Relaxed structures: Nb4SnSe8

In Nb4SnSe8, one Sn atom in 4 was replaced by Ge, As or Sb. All runs used one cell of 52 atoms, in which the atoms and the lattice relaxed.

Nb4SnSe8 (F-43m), relaxed in PBEsol:
{"group": "F-43m", "cell": {"a": 10.522}, "sites": [["Nb", "16e", 0.1015, 0.1015, 0.3985], ["Se", "16e", 0.1345, 0.1345, 0.6345], ["Se", "16e", 0.1424, 0.1424, 0.1424], ["Sn", "4a", 0, 0, 0]]}

Nb4SnSe8 (F-43m), relaxed in r2SCAN+D3(BJ)-ATM:
{"group": "F-43m", "cell": {"a": 10.59}, "sites": [["Nb", "16e", 0.1007, 0.1007, 0.3993], ["Se", "16e", 0.1339, 0.1339, 0.6339], ["Se", "16e", 0.1402, 0.1402, 0.1402], ["Sn", "4a", 0, 0, 0]]}

Nb4SnSe8 (F-43m), relaxed in PBE0:
{"group": "F-43m", "cell": {"a": 10.585}, "sites": [["Nb", "16e", 0.1004, 0.1004, 0.3996], ["Se", "16e", 0.1333, 0.1333, 0.6333], ["Se", "16e", 0.1406, 0.1406, 0.1406], ["Sn", "4a", 0, 0, 0]]}

Nb4SnSe8 (F-43m), relaxed in HSE06:
{"group": "F-43m", "cell": {"a": 10.589}, "sites": [["Nb", "16e", 0.1006, 0.1006, 0.3994], ["Se", "16e", 0.1332, 0.1332, 0.6332], ["Se", "16e", 0.1408, 0.1408, 0.1408], ["Sn", "4a", 0, 0, 0]]}

Ge substituting for Sn in Nb4SnSe8 (F-43m), 1 in 4, relaxed in r2SCAN:
{"group": "P-43m", "cell": {"a": 10.621}, "sites": [["Ge", "1a", 0, 0, 0], ["Nb", "4e", 0.3978, 0.3978, 0.3978], ["Nb", "12i", 0.0964, 0.0964, 0.3925], ["Se", "4e", 0.1329, 0.1329, 0.1329], ["Se", "4e", 0.3676, 0.3676, 0.6324], ["Se", "12i", 0.1364, 0.1364, 0.6286], ["Se", "12i", 0.1385, 0.3581, 0.3581], ["Sn", "3c", 0, 0.5, 0.5]]}

Ge substituting for Sn in Nb4SnSe8 (F-43m), 1 in 4, relaxed in PBEsol:
{"group": "P-43m", "cell": {"a": 10.489}, "sites": [["Ge", "1a", 0, 0, 0], ["Nb", "4e", 0.3982, 0.3982, 0.3982], ["Nb", "12i", 0.1008, 0.1008, 0.3968], ["Se", "4e", 0.1357, 0.1357, 0.1357], ["Se", "4e", 0.3652, 0.3652, 0.6348], ["Se", "12i", 0.1356, 0.1356, 0.6335], ["Se", "12i", 0.1419, 0.3563, 0.3563], ["Sn", "3c", 0, 0.5, 0.5]]}

Ge substituting for Sn in Nb4SnSe8 (F-43m), 1 in 4, relaxed in HSE06:
{"group": "P-43m", "cell": {"a": 10.572}, "sites": [["Ge", "1a", 0, 0, 0], ["Nb", "4e", 0.398, 0.398, 0.398], ["Nb", "12i", 0.0949, 0.0949, 0.3916], ["Se", "4e", 0.1331, 0.1331, 0.1331], ["Se", "4e", 0.3676, 0.3676, 0.6324], ["Se", "12i", 0.1369, 0.1369, 0.6282], ["Se", "12i", 0.139, 0.3574, 0.3574], ["Sn", "3c", 0, 0.5, 0.5]]}

As substituting for Sn in Nb4SnSe8 (F-43m), 1 in 4, spin-polarized, relaxed in r2SCAN:
{"group": "P-43m", "cell": {"a": 10.645}, "sites": [["As", "1a", 0, 0, 0], ["Nb", "4e", 0.399, 0.399, 0.399], ["Nb", "12i", 0.0991, 0.0991, 0.3957], ["Se", "4e", 0.1397, 0.1397, 0.1397], ["Se", "4e", 0.367, 0.367, 0.633], ["Se", "12i", 0.1344, 0.1344, 0.6307], ["Se", "12i", 0.1388, 0.3593, 0.3593], ["Sn", "3c", 0, 0.5, 0.5]]}

As substituting for Sn in Nb4SnSe8 (F-43m), 1 in 4, spin-polarized, relaxed in PBEsol (doubtful):
{"group": "P-43m", "cell": {"a": 10.507}, "sites": [["As", "1a", 0, 0, 0], ["Nb", "4e", 0.3984, 0.3984, 0.3984], ["Nb", "12i", 0.1018, 0.1018, 0.3978], ["Se", "4e", 0.1409, 0.1409, 0.1409], ["Se", "4e", 0.3652, 0.3652, 0.6348], ["Se", "12i", 0.1346, 0.1346, 0.6343], ["Se", "12i", 0.1411, 0.3572, 0.3572], ["Sn", "3c", 0, 0.5, 0.5]]}

Sb substituting for Sn in Nb4SnSe8 (F-43m), 1 in 4, spin-polarized, relaxed in r2SCAN:
{"group": "P-43m", "cell": {"a": 10.675}, "sites": [["Nb", "4e", 0.4001, 0.4001, 0.4001], ["Nb", "12i", 0.1024, 0.1024, 0.4029], ["Sb", "1a", 0, 0, 0], ["Se", "4e", 0.1462, 0.1462, 0.1462], ["Se", "4e", 0.3667, 0.3667, 0.6333], ["Se", "12i", 0.1311, 0.1311, 0.6362], ["Se", "12i", 0.14, 0.3615, 0.3615], ["Sn", "3c", 0, 0.5, 0.5]]}

Sb substituting for Sn in Nb4SnSe8 (F-43m), 1 in 4, spin-polarized, relaxed in PBEsol (doubtful):
{"group": "P-43m", "cell": {"a": 10.538}, "sites": [["Nb", "4e", 0.3987, 0.3987, 0.3987], ["Nb", "12i", 0.1023, 0.1023, 0.3996], ["Sb", "1a", 0, 0, 0], ["Se", "4e", 0.1467, 0.1467, 0.1467], ["Se", "4e", 0.3655, 0.3655, 0.6345], ["Se", "12i", 0.1336, 0.1336, 0.6353], ["Se", "12i", 0.1416, 0.3583, 0.3583], ["Sn", "3c", 0, 0.5, 0.5]]}

Sb substituting for Sn in Nb4SnSe8 (F-43m), 1 in 4, spin-polarized, relaxed in r2SCAN+D3(BJ)-ATM (doubtful):
{"group": "P-43m", "cell": {"a": 10.618}, "sites": [["Nb", "4e", 0.3999, 0.3999, 0.3999], ["Nb", "12i", 0.1026, 0.1026, 0.4026], ["Sb", "1a", 0, 0, 0], ["Se", "4e", 0.146, 0.146, 0.146], ["Se", "4e", 0.366, 0.366, 0.634], ["Se", "12i", 0.1319, 0.1319, 0.6369], ["Se", "12i", 0.1401, 0.3613, 0.3613], ["Sn", "3c", 0, 0.5, 0.5]]}
